Relaxed structures: MgAl2O4

The crystal structure of MgAl2O4 was changed from Fd-3m to Imma, Cmcm or R3m. The composition was held, and the atoms and the lattice relaxed within each structure's symmetry.

MgAl2O4 (Fd-3m), relaxed in GAM (VASP):
{"group": "Fd-3m", "origin": 2, "cell": {"a": 8.164}, "sites": [["Al", "16d", 0, 0, 0.5], ["Mg", "8a", 0.125, 0.125, 0.125], ["O", "32e", 0.0137, 0.0137, 0.7363]]}

MgAl2O4 (Imma), relaxed in r2SCAN (our DFT code):
{"group": "Imma", "cell": {"a": 5.65, "b": 5.715, "c": 8.04}, "sites": [["Al", "4a", 0, 0, 0], ["Al", "4e", 0, 0.25, 0.6345], ["Mg", "4c", 0.25, 0.25, 0.25], ["O", "8h", 0, 0.0008, 0.2346], ["O", "8i", 0.2354, 0.25, 0.9966]]}

MgAl2O4 (Imma), relaxed in GAM (VASP):
{"group": "Imma", "cell": {"a": 5.708, "b": 5.775, "c": 8.104}, "sites": [["Al", "4a", 0, 0, 0], ["Al", "4e", 0, 0.25, 0.3645], ["Mg", "4d", 0.25, 0.25, 0.75], ["O", "8h", 0, 0.0006, 0.7657], ["O", "8i", 0.2363, 0.25, 0.0038]]}

MgAl2O4 (Cmcm), relaxed in GAM (VASP):
{"group": "Cmcm", "cell": {"a": 2.81, "b": 9.28, "c": 9.463}, "sites": [["Al", "8f", 0, 0.3648, 0.5737], ["Mg", "4c", 0, 0.1088, 0.75], ["O", "4a", 0, 0, 0], ["O", "4c", 0, 0.4514, 0.75], ["O", "8f", 0, 0.2694, 0.1095]]}

MgAl2O4 (R3m), relaxed in r2SCAN (our DFT code):
{"group": "R3m", "cell": {"a": 5.689, "c": 14.059}, "sites": [["Al", "3a", 0, 0, 0.6187], ["Al", "9b", 0.1711, 0.3423, 0.8309], ["Mg", "3a", 0, 0, 0.0001], ["Mg", "3a", 0, 0, 0.3768], ["O", "3a", 0, 0, 0.2386], ["O", "3a", 0, 0, 0.7529], ["O", "9b", 0.0271, 0.5135, 0.7594], ["O", "9b", 0.1731, 0.3463, 0.5744]]}

MgAl2O4 (R3m), relaxed in GAM (VASP):
{"group": "R3m", "cell": {"a": 5.747, "c": 14.194}, "sites": [["Al", "3a", 0, 0, 0.382], ["Al", "9b", 0.0104, 0.5052, 0.5026], ["Mg", "3a", 0, 0, 0], ["Mg", "3a", 0, 0, 0.6223], ["O", "3a", 0, 0, 0.2479], ["O", "3a", 0, 0, 0.761], ["O", "9b", 0.0125, 0.5063, 0.7589], ["O", "9b", 0.1806, 0.3612, 0.5736]]}
